Relaxed structures: WO3

In WO3, every O atom was replaced by S or Se. Each began in the structure of WO3, and the atoms and the lattice relaxed within its symmetry.

WO3 (Imma), relaxed in PBEsol (VASP):
{"group": "Imma", "cell": {"a": 5.386, "b": 7.537, "c": 5.329}, "sites": [["O", "4e", 0, 0.25, 0.9473], ["O", "8g", 0.25, 0.0265, 0.25], ["W", "4a", 0, 0, 0]]}

WS3 (Imma), relaxed in PBEsol (VASP):
{"group": "Imma", "cell": {"a": 6.711, "b": 8.148, "c": 5.504}, "sites": [["S", "4e", 0, 0.25, 0.7916], ["S", "8g", 0.25, 0.1118, 0.25], ["W", "4a", 0, 0, 0]]}
